Crystal record: Sr2Ni3Ag4 (Fmmm)

This crystal was modelled from Sr2Pd3Ag4 (Fmmm) by replacing Pd by Ni.

Structure relaxed by PBEsol in our DFT code. Also run on that structure: the hybrid HSE12 (our DFT code). Relaxed separately: the hybrid HSE06 (our DFT code) and the machine-learned potential MACE-MPA-0.

Computing times, on virtual CPUs of a shared AMD EPYC server
Method | k-points | One run
PBEsol (our DFT code) | 7×7×7 | 56 s on 1 CPU
r2SCAN (VASP) | 7×7×7 | not given
HSE12 (our DFT code) | 7×7×7 | 83 s on 12 CPUs
HSE06 (our DFT code) | 7×7×7 | 2.1 min on 12 CPUs
MACE-MPA-0 | n/a | under 1 s on 1 CPU
PBEsol+DMFT (w2dynamics) | 8×8×8 | not given
One run is the wall time to compute the 9-atom cell from scratch, at fixed geometry with those k-points, plus any analysis of its bands, orbitals and charges, which differs between methods. DMFT's k-points and times are for primitive cells, which can have fewer atoms, and one run covers its bands and all the iterations of its loop.

A machine-learned potential finds that this structure, once disturbed, distorts and gains at least 23 meV per atom. The properties listed below are for a state with no moment on Ni. HSE06 tends to make a metal's bands too wide and its moments too large, so a GGA is often nearer to measurement. HSE12 tends to make a metal's bands too wide and its moments too large, so a GGA is often nearer to measurement. HSE12 is a refit of the screened hybrid HSE06, with more exact exchange. The density of states is a broadened average over interpolated bands, and can be 20% or more from the value at the Fermi level itself.

The crystal is orthorhombic (Fmmm). Its primitive cell in extended XYZ format, in Å:
9
Lattice="0 4.5825 6.7517 2.6035 0 6.7517 2.6035 4.5825 0" pbc="T T T"
Sr 2.604 4.583 5.075
Sr 2.604 4.583 8.428
Ni 0 0 0
Ni 1.302 2.291 0
Ni 1.302 2.291 6.752
Ag 2.604 1.558 8.948
Ag 2.604 7.607 4.556
Ag 2.604 7.607 8.948
Ag 2.604 1.558 4.556

At 0 K, PBEsol finds no imaginary vibration at the zone centre, though MACE-MPA-0 finds it unstable against strain.

Property | PBEsol | HSE06 | MACE-MPA-0 | HSE12
Formation energy (eV/atom) | −0.057 | −0.005 | −0.077 | n/a
Volume per atom (Å³) | 17.90 | 18.88 | 19.28 | n/a
Density of states at E_F (states/eV per atom) | 0.49 | 0.31 | n/a | 0.25
Highest phonon at Γ (cm⁻¹) | 200 | n/a | 153 | n/a

It has no band gap in PBEsol. It has none in HSE12 or HSE06 either. Dynamical mean-field theory (PBEsol+DMFT in w2dynamics; U = 8.5 eV and J = 0.93 eV on Ni d) describes the paramagnet at 600 K. Such results depend on U and J. The paramagnet is a Fermi liquid. It has a mass enhancement of 1.5 and no large unscreened d moment.